Relaxed structures: KLiTa2O6

Biaxial strain was applied to KLiTa2O6 in the (010) plane. Positive strain is tensile. Indices refer to the conventional cell of the ordered crystal (C2). The atoms and the rest of the lattice relaxed, so that the only stress is the imposed one.

KLiTa2O6 (C2), -1% biaxial strain in the (010) plane, relaxed in PBEsol (VASP):
{"group": "C2", "cell": {"a": 5.216, "b": 9.601, "c": 5.427, "beta": 91.14}, "sites": [["K", "2b", 0, 0.444, 0.5], ["Li", "2b", 0, 0.7365, 0.5], ["O", "4c", 0.1137, 0.9781, 0.201], ["O", "4c", 0.2161, 0.6896, 0.2188], ["O", "4c", 0.2244, 0.2636, 0.2192], ["Ta", "2a", 0, 0.1397, 0], ["Ta", "2a", 0, 0.8173, 0]]}

KLiTa2O6 (C2), +1% biaxial strain in the (010) plane, relaxed in PBEsol (VASP):
{"group": "C2", "cell": {"a": 5.322, "b": 9.475, "c": 5.537, "beta": 91.14}, "sites": [["K", "2b", 0, 0.4417, 0.5], ["Li", "2b", 0, 0.7424, 0.5], ["O", "4c", 0.1074, 0.9776, 0.1995], ["O", "4c", 0.2186, 0.6903, 0.2158], ["O", "4c", 0.2269, 0.2623, 0.2159], ["Ta", "2a", 0, 0.141, 0], ["Ta", "2a", 0, 0.8145, 0]]}

KLiTa2O6 (C2), +2% biaxial strain in the (010) plane, relaxed in PBEsol (VASP):
{"group": "C2", "cell": {"a": 5.374, "b": 9.405, "c": 5.592, "beta": 91.14}, "sites": [["K", "2b", 0, 0.4416, 0.5], ["Li", "2b", 0, 0.7476, 0.5], ["O", "4c", 0.1025, 0.9768, 0.1996], ["O", "4c", 0.2192, 0.69, 0.214], ["O", "4c", 0.2273, 0.2617, 0.214], ["Ta", "2a", 0, 0.1414, 0], ["Ta", "2a", 0, 0.8126, 0]]}

KLiTa2O6 (C2), +2% biaxial strain in the (010) plane, other dimensions held, relaxed in PBEsol (VASP):
{"group": "C2", "cell": {"a": 5.374, "b": 9.538, "c": 5.592, "beta": 91.14}, "sites": [["K", "2b", 0, 0.4341, 0.5], ["Li", "2b", 0, 0.7377, 0.5], ["O", "4c", 0.1089, 0.9792, 0.1948], ["O", "4c", 0.2232, 0.6946, 0.2143], ["O", "4c", 0.2319, 0.2612, 0.2146], ["Ta", "2a", 0, 0.1424, 0], ["Ta", "2a", 0, 0.8159, 0]]}
